Relaxed structures: AuNi2

In AuNi2, the spins of the Ni atoms were started parallel, alternating in sign from one plane of Ni to the next, or absent. The atoms, the lattice and the sizes of the moments relaxed in each state.

AuNi2 (I4/mmm), spins ferromagnetic, unstable to distortion according to a learned potential, relaxed in PBEsol (VASP):
{"group": "I4/mmm", "cell": {"a": 2.971, "c": 8.567}, "sites": [["Au", "2a", 0, 0, 0], ["Ni", "4e", 0, 0, 0.3179]]}

AuNi2 (I4/mmm), spins alternating (100) planes, relaxed in PBEsol (VASP):
{"group": "I4/mmm", "cell": {"a": 2.962, "c": 8.587}, "sites": [["Au", "2a", 0, 0, 0], ["Ni", "4e", 0, 0, 0.3182]]}

AuNi2 (I4/mmm), spins alternating (110) planes, relaxed in PBEsol (VASP):
{"group": "I4/mmm", "cell": {"a": 2.959, "c": 8.602}, "sites": [["Au", "2a", 0, 0, 0], ["Ni", "4e", 0, 0, 0.3181]]}

AuNi2 (I4/mmm), no spin, relaxed in PBEsol (VASP):
{"group": "I4/mmm", "cell": {"a": 2.962, "c": 8.583}, "sites": [["Au", "2a", 0, 0, 0], ["Ni", "4e", 0, 0, 0.3182]]}
